Relaxed structures: Ir3Zn2Ga

Films of Ir3Zn2Ga with (010) faces were cut to different thicknesses. Each has the bulk's composition, and bare surfaces. Indices refer to the conventional cell of the ordered crystal (Cmmm). On the cubic axes of the simpler crystal in which Zn and Ga aren't told apart, (010) is of the type {110}. The in-plane lattice was held at the bulk's, and all atoms relaxed.

Ir3Zn2Ga (Cmmm), relaxed in PBEsol (VASP):
{"group": "Cmmm", "cell": {"a": 4.243, "b": 12.734, "c": 5.999}, "sites": [["Ga", "4j", 0, 0.164, 0.5], ["Ir", "4k", 0, 0, 0.25], ["Ir", "8n", 0, 0.332, 0.2534], ["Zn", "2b", 0, 0.5, 0], ["Zn", "2c", 0, 0.5, 0.5], ["Zn", "4i", 0, 0.1668, 0]]}

The (010) surface of Ir3Zn2Ga (Cmmm), 6.4 Å film, relaxed in r2SCAN (VASP):
12
Lattice="6.0251 0 0 0 4.2586 0 0 0 17.2792" pbc="T T F"
Zn 0 2.129 6.394
Ga 3.013 2.129 6.444
Ir 1.516 0 6.603
Ir 4.509 0 6.603
Zn 0 0 8.64
Zn 3.013 0 8.64
Ir 1.514 2.129 8.64
Ir 4.511 2.129 8.64
Ir 1.516 0 10.676
Ir 4.509 0 10.676
Ga 3.013 2.129 10.835
Zn 0 2.129 10.885

The (010) surface of Ir3Zn2Ga (Cmmm), 6.4 Å film, relaxed in PBEsol (VASP):
12
Lattice="5.999 0 0 0 4.2433 0 0 0 17.2792" pbc="T T F"
Zn 0 2.122 6.38
Ga 3 2.122 6.432
Ir 1.507 0 6.615
Ir 4.492 0 6.615
Zn 0 0 8.64
Zn 3 0 8.64
Ir 1.506 2.122 8.64
Ir 4.493 2.122 8.64
Ir 1.507 0 10.664
Ir 4.492 0 10.664
Ga 3 2.122 10.847
Zn 0 2.122 10.899

The (010) surface of Ir3Zn2Ga (Cmmm), 12.7 Å film, relaxed in r2SCAN (VASP):
24
Lattice="6.0251 0 0 0 4.2586 0 0 0 23.6483" pbc="T T F"
Zn 0 2.129 6.371
Ga 3.013 2.129 6.431
Ir 1.515 0 6.594
Ir 4.51 0 6.594
Ir 1.511 2.129 8.629
Ir 4.514 2.129 8.629
Zn 0 0 8.673
Zn 3.013 0 8.664
Zn 0 2.129 10.746
Ga 3.013 2.129 10.702
Ir 1.529 0 10.794
Ir 4.496 0 10.794
Zn 0 0 12.902
Ga 3.013 0 12.946
Ir 1.529 2.129 12.855
Ir 4.496 2.129 12.855
Ir 1.511 0 15.019
Ir 4.514 0 15.019
Zn 0 2.129 14.975
Zn 3.013 2.129 14.984
Ir 1.515 2.129 17.054
Ir 4.51 2.129 17.054
Ga 3.013 0 17.217
Zn 0 0 17.277

The (010) surface of Ir3Zn2Ga (Cmmm), 12.7 Å film, relaxed in PBEsol (VASP):
24
Lattice="5.999 0 0 0 4.2433 0 0 0 23.6483" pbc="T T F"
Zn 0 2.122 6.356
Ga 3 2.122 6.414
Ir 1.502 0 6.623
Ir 4.497 0 6.623
Ir 1.502 2.122 8.621
Ir 4.497 2.122 8.621
Zn 0 0 8.693
Zn 3 0 8.682
Zn 0 2.122 10.732
Ga 3 2.122 10.691
Ir 1.519 0 10.807
Ir 4.48 0 10.807
Ir 1.519 2.122 12.841
Ir 4.48 2.122 12.841
Zn 0 0 12.916
Ga 3 0 12.957
Ir 1.502 0 15.028
Ir 4.497 0 15.028
Zn 0 2.122 14.955
Zn 3 2.122 14.966
Ir 1.502 2.122 17.025
Ir 4.497 2.122 17.025
Ga 3 0 17.234
Zn 0 0 17.292

The (010) surface of Ir3Zn2Ga (Cmmm), 19.1 Å film, relaxed in r2SCAN (VASP):
36
Lattice="6.0251 0 0 0 4.2586 0 0 0 30.0175" pbc="T T F"
Zn 0 2.129 6.363
Ga 3.013 2.129 6.413
Ir 1.515 0 6.568
Ir 4.51 0 6.568
Zn 0 0 8.641
Zn 3.013 0 8.632
Ir 1.512 2.129 8.62
Ir 4.513 2.129 8.62
Zn 0 2.129 10.743
Ga 3.013 2.129 10.699
Ir 1.53 0 10.763
Ir 4.496 0 10.763
Ir 1.532 2.129 12.85
Ir 4.493 2.129 12.85
Zn 0 0 12.88
Ga 3.013 0 12.919
Ir 1.508 0 15.009
Ir 4.517 0 15.009
Zn 0 2.129 15.009
Zn 3.013 2.129 15.009
Zn 0 0 17.138
Ga 3.013 0 17.099
Ir 1.532 2.129 17.168
Ir 4.493 2.129 17.168
Ir 1.53 0 19.255
Ir 4.496 0 19.255
Zn 0 2.129 19.274
Ga 3.013 2.129 19.318
Zn 0 0 21.377
Zn 3.013 0 21.385
Ir 1.512 2.129 21.398
Ir 4.513 2.129 21.398
Ir 1.515 0 23.45
Ir 4.51 0 23.45
Ga 3.013 2.129 23.605
Zn 0 2.129 23.655

The (010) surface of Ir3Zn2Ga (Cmmm), 19.1 Å film, relaxed in PBEsol (VASP):
36
Lattice="5.999 0 0 0 4.2433 0 0 0 30.0175" pbc="T T F"
Zn 0 2.122 6.371
Ga 3 2.122 6.422
Ir 1.504 0 6.616
Ir 4.495 0 6.616
Ir 1.503 2.122 8.635
Ir 4.496 2.122 8.635
Zn 0 0 8.678
Zn 3 0 8.666
Ga 3 2.122 10.712
Ir 1.52 0 10.785
Ir 4.479 0 10.785
Zn 0 2.122 10.753
Zn 0 0 12.889
Ga 3 0 12.928
Ir 1.521 2.122 12.859
Ir 4.478 2.122 12.859
Ir 1.498 0 15.009
Ir 4.501 0 15.009
Zn 0 2.122 15.009
Zn 3 2.122 15.009
Zn 0 0 17.129
Ga 3 0 17.09
Ir 1.521 2.122 17.158
Ir 4.478 2.122 17.158
Ir 1.52 0 19.233
Ir 4.479 0 19.233
Zn 0 2.122 19.264
Ga 3 2.122 19.306
Zn 0 0 21.34
Zn 3 0 21.351
Ir 1.503 2.122 21.383
Ir 4.496 2.122 21.383
Ir 1.504 0 23.402
Ir 4.495 0 23.402
Zn 0 2.122 23.647
Ga 3 2.122 23.596
